Relaxed structures: Ta3WSi2

The amount of As in Ta3WSi2 was varied, by putting it in place of one Si atom (next to 2 Si and 8 Ta) in cells of 36, 24 and 12 atoms. In each cell the atoms and the lattice relaxed.

Ta3WSi2 (C2), relaxed in PBE (VASP):
{"group": "C2", "cell": {"a": 7.956, "b": 6.128, "c": 7.947, "beta": 100.86}, "sites": [["Si", "2a", 0, 0.3743, 0], ["Si", "2b", 0, 0.8717, 0.5], ["Si", "4c", 0.2493, 0.8724, 0.7463], ["Ta", "4c", 0.0438, 0.7088, 0.2095], ["Ta", "4c", 0.0465, 0.217, 0.7012], ["Ta", "4c", 0.2045, 0.0363, 0.0407], ["W", "4c", 0.2125, 0.5425, 0.542]]}

Ta3WSi2 (C2), relaxed in PBEsol (Quantum ESPRESSO):
{"group": "C2", "cell": {"a": 7.882, "b": 6.071, "c": 7.872, "beta": 100.88}, "sites": [["Si", "2a", 0, 0.3744, 0], ["Si", "2b", 0, 0.8718, 0.5], ["Si", "4c", 0.2494, 0.8724, 0.7465], ["Ta", "4c", 0.044, 0.7093, 0.2093], ["Ta", "4c", 0.0467, 0.2172, 0.7012], ["Ta", "4c", 0.2044, 0.036, 0.041], ["W", "4c", 0.2121, 0.542, 0.5421]]}

Ta3WSi2 (C2), relaxed in r2SCAN+SOC (VASP):
{"group": "C2", "cell": {"a": 7.917, "b": 6.1, "c": 7.906, "beta": 100.91}, "sites": [["Si", "2a", 0, 0.3742, 0], ["Si", "2b", 0, 0.8714, 0.5], ["Si", "4c", 0.249, 0.8724, 0.746], ["Ta", "4c", 0.0439, 0.7082, 0.2099], ["Ta", "4c", 0.0463, 0.2175, 0.7006], ["Ta", "4c", 0.2047, 0.0365, 0.0408], ["W", "4c", 0.2127, 0.5426, 0.5419]]}

As substituting for Si (next to 2 Si and 8 Ta) in Ta3WSi2 (C2), 8.33% As, relaxed in PBE (VASP):
36
Lattice="-1.5246 0 7.8116 7.9709 0 0.0632 -3.9855 9.1866 -0.0316" pbc="T T T"
Si 0 2.305 0
Si 3.985 5.347 0.032
As 0 8.415 0
Ta 1.549 0.237 0.322
Ta 1.594 6.34 0.342
Ta 5.552 3.28 0.37
Ta 0.033 4.347 1.636
Ta 4.02 1.284 1.696
Ta 4.028 7.404 1.668
Si 1.616 2.285 1.994
Si -2.37 5.339 1.963
Si 1.65 8.407 2.043
Ta -0.817 1.338 2.334
Ta 3.162 4.393 2.362
Ta -0.819 7.437 2.359
W 1.6 0.258 3.586
W 5.578 3.321 3.63
W 1.596 6.379 3.605
Si 3.223 2.284 3.937
Si -0.762 5.322 3.906
Si 3.223 8.402 3.937
W 0.869 3.321 4.244
W -3.12 6.379 4.206
W 4.846 0.258 4.288
Ta -0.708 1.338 5.477
Ta 3.284 4.393 5.513
Ta -0.705 7.437 5.453
Si 0.846 5.339 5.849
Si -3.175 8.407 5.768
Si 4.83 2.285 5.88
Ta 2.426 1.284 6.179
Ta -1.558 4.347 6.176
Ta 2.418 7.404 6.207
Ta 0.895 3.28 7.504
Ta -3.119 6.34 7.469
Ta 4.897 0.237 7.553

As substituting for Si (next to 2 Si and 8 Ta) in Ta3WSi2 (C2), 12.5% As, relaxed in PBE (VASP):
{"group": "C2", "cell": {"a": 16.48, "b": 6.123, "c": 7.972, "beta": 107.94}, "sites": [["As", "2b", 0, 0.8746, 0.5], ["Si", "2a", 0, 0.3759, 0], ["Si", "4c", 0.1266, 0.3717, 0.875], ["Si", "4c", 0.1296, 0.8729, 0.3728], ["Si", "4c", 0.2499, 0.871, 0.2485], ["Ta", "4c", 0.0196, 0.0385, 0.8181], ["Ta", "4c", 0.0213, 0.5346, 0.314], ["Ta", "4c", 0.1048, 0.7089, 0.0591], ["Ta", "4c", 0.1063, 0.2106, 0.5607], ["Ta", "4c", 0.1497, 0.218, 0.1944], ["Ta", "4c", 0.1509, 0.715, 0.6963], ["W", "4c", 0.2289, 0.5419, 0.4413], ["W", "4c", 0.2293, 0.0418, 0.9411]]}

As substituting for Si (next to 2 Si and 8 Ta) in Ta3WSi2 (C2), 25% As, relaxed in PBE (VASP):
12
Lattice="3.9955 -3.0566 0.0519 3.9955 3.0566 0.0519 -1.4888 0 7.8585" pbc="T T T"
As 3.995 -0.748 0.052
Ta 1.568 0.226 0.342
Ta 4.064 1.288 1.733
Si 5.671 -0.786 2.113
Ta 3.196 -1.737 2.423
W 1.623 0.249 3.635
Si 3.251 2.267 3.981
W 4.879 0.249 4.327
Ta 3.306 -1.737 5.539
Si 0.831 -0.786 5.849
Ta 2.438 1.288 6.229
Ta 4.935 0.226 7.62

As substituting for Si (next to 2 Si and 8 Ta) in Ta3WSi2 (C2), 25% As, relaxed in PBEsol (Quantum ESPRESSO):
12
Lattice="3.9565 -3.0281 0.0498 3.9565 3.0281 0.0498 -1.4775 0 7.782" pbc="T T T"
As 3.956 -0.742 0.05
Ta 1.551 0.223 0.34
Ta 4.023 1.278 1.711
Si 5.612 -0.778 2.087
Ta 3.162 -1.72 2.396
W 1.608 0.244 3.597
Si 3.218 2.247 3.941
W 4.827 0.244 4.285
Ta 3.273 -1.72 5.486
Si 0.823 -0.778 5.795
Ta 2.412 1.278 6.171
Ta 4.884 0.223 7.541

As substituting for Si (next to 2 Si and 8 Ta) in Ta3WSi2 (C2), 25% As, relaxed in r2SCAN+SOC (VASP):
12
Lattice="3.976 -3.0422 0.0476 3.976 3.0422 0.0476 -1.4895 0 7.8146" pbc="T T T"
As 3.976 -0.746 0.048
Ta 1.561 0.226 0.34
Ta 4.043 1.28 1.721
Si 5.644 -0.783 2.098
Ta 3.177 -1.725 2.41
W 1.608 0.249 3.615
Si 3.231 2.253 3.955
W 4.855 0.249 4.295
Ta 3.285 -1.725 5.5
Si 0.819 -0.783 5.812
Ta 2.42 1.28 6.189
Ta 4.902 0.226 7.57
